Computed properties of MnRu2Bi (Fm-3m)

This crystal was derived from MnRu2Sb (Fm-3m) by replacing Sb by Bi.

Structure relaxed by r2SCAN in our DFT code. Relaxed separately: the hybrid HSE06 (our DFT code) and PBEsol (our DFT code).

Computing times, on virtual CPUs of a shared AMD EPYC server
Method | k-points | One run
r2SCAN (our DFT code) | 11×11×11 | 53 s on 1 CPU
r2SCAN (VASP) | 11×11×11 | not given
PBEsol (our DFT code) | 11×11×11 | 34 s on 1 CPU
r2SCAN+rVV10 (our DFT code) | 11×11×11 | 73 s on 1 CPU
OFR2 (VASP) | 11×11×11 | not given
HSE06 (our DFT code) | 9×9×9 | 47 s on 8 CPUs
HISS (our DFT code) | 9×9×9 | 46 s on 8 CPUs
PBEsol+DMFT (w2dynamics) | 16×16×16 | not given
One run is the wall time to compute the 4-atom cell from scratch, at fixed geometry with those k-points, plus any analysis of its bands, orbitals and charges, which differs between methods. DMFT's k-points and times are for primitive cells, which can have fewer atoms, and one run covers its bands and all the iterations of its loop.

The formation energy's elemental references include antiferromagnetic fcc Mn. HSE06 tends to make a metal's bands too wide and its moments too large, so a GGA is often nearer to measurement. The density of states is a broadened average over interpolated bands, and can be 20% or more from the value at the Fermi level itself. Bulk MnRu2Bi was computed with parallel spins. At its relaxed geometry under PBEsol, the lower of two antiparallel starts ends about 20 meV per magnetic atom higher, and no other order was tried.

The crystal is cubic (Fm-3m). Its primitive cell in POSCAR format:
MnRu2Bi
1.0
0 3.1666 3.1666
3.1666 0 3.1666
3.1666 3.1666 0
Mn Ru Bi
1 2 1
Direct
0 0 0
0.25 0.25 0.25
0.75 0.75 0.75
0.5 0.5 0.5

Formation energy (eV/atom): r2SCAN gives 0.127, HSE06 gives −0.025, PBEsol gives 0.290
Spin moment per atom (μB): r2SCAN gives 1.04, HSE06 gives 1.08, PBEsol gives 1.01
Volume per atom (Å³): r2SCAN gives 15.88, HSE06 gives 15.80, PBEsol gives 15.51
Bulk modulus (GPa): HSE06 gives 186, PBEsol gives 197
Density of states at E_F (states/eV per atom): r2SCAN gives 0.67, HSE06 gives 0.31, PBEsol gives 0.74
Shear modulus (GPa): HSE06 gives 98, PBEsol gives 79

It has no band gap in r2SCAN, and the states at the Fermi level are mainly Ru d. It has none in HSE06 or HISS either. The machine-learned potential SevenNet-0 disagrees on the shear modulus, giving 30 GPa. Dynamical mean-field theory (PBEsol+DMFT in w2dynamics; U = 6 eV and J = 0.76 eV on Mn d; U = 4.7 eV and J = 0.62 eV on Ru d) describes the paramagnet at 600 K. Such results depend on U and J. The paramagnet is a bad metal, in which d electrons of Mn scatter too strongly to form quasiparticles, so it has no mass enhancement. It has unscreened d moments of up to 3.8 μB.

At 0 K, r2SCAN finds no imaginary vibration at the zone centre. In r2SCAN it is unstable against its elements.